AgAuNi2In8 (P422)

AgAuNi2In8 was built from AgCuIn4 (I422; itself made from AgIn2 by substitution) by replacing 50% of the Ag by Au in an ordered pattern, then replacing Cu by Ni.

How was it computed?
VASP relaxed the cell in PBEsol, with PBE PAW potentials (Ni, Ag, In_d, Au), a 500 eV cutoff, Gaussian smearing of 0.1 eV. A copy was also relaxed with the machine-learned potential PET-OMat-S.

Computing times, on virtual CPUs of a shared server
Method | k-points | One run
PBEsol (VASP) | 6×5×5 | 2.4 min on 4 CPUs
PET-OMat-S | n/a | under 1 s on 1 CPU
One run is the wall time to compute the 12-atom cell from scratch, at fixed geometry with those k-points, plus any analysis of its bands, orbitals and charges, which differs between methods.

The density of states is a broadened average over interpolated bands, and can be 20% or more from the value at the Fermi level itself. In a related crystal, the density of states within 0.4 eV of E_F still moved on a denser k-mesh. The properties listed below are for a state with no moment on Ni.

Where are the atoms?
data_AgAuNi2In8
_symmetry_space_group_name_H-M 'P422'
_symmetry_Int_Tables_number 89
_cell_length_a 6.675
_cell_length_b 6.675
_cell_length_c 5.333
_cell_angle_alpha 90
_cell_angle_beta 90
_cell_angle_gamma 90
loop_
_atom_site_label
_atom_site_fract_x
_atom_site_fract_y
_atom_site_fract_z
Ni1 0 0 0.5
Ni2 0.5 0.5 0
Au1 0 0 0
Ag1 0.5 0.5 0.5
In1 0.3411 0.1601 0.2493

What does the calculation predict?
Formation energy (eV/atom): PBEsol gives −0.105, PET-OMat-S gives −0.073
Volume per atom (Å³): PBEsol gives 19.80, PET-OMat-S gives 20.83
Bulk modulus (GPa): PET-OMat-S gives 66
Density of states within 0.4 eV of E_F (states/eV per atom): PBEsol gives 0.44

It has no band gap in PBEsol, and the states at the Fermi level are mainly Ni d and In p.

What is known of its stability?
At 0 K, PET-OMat-S finds no imaginary vibration in a supercell of 24 atoms.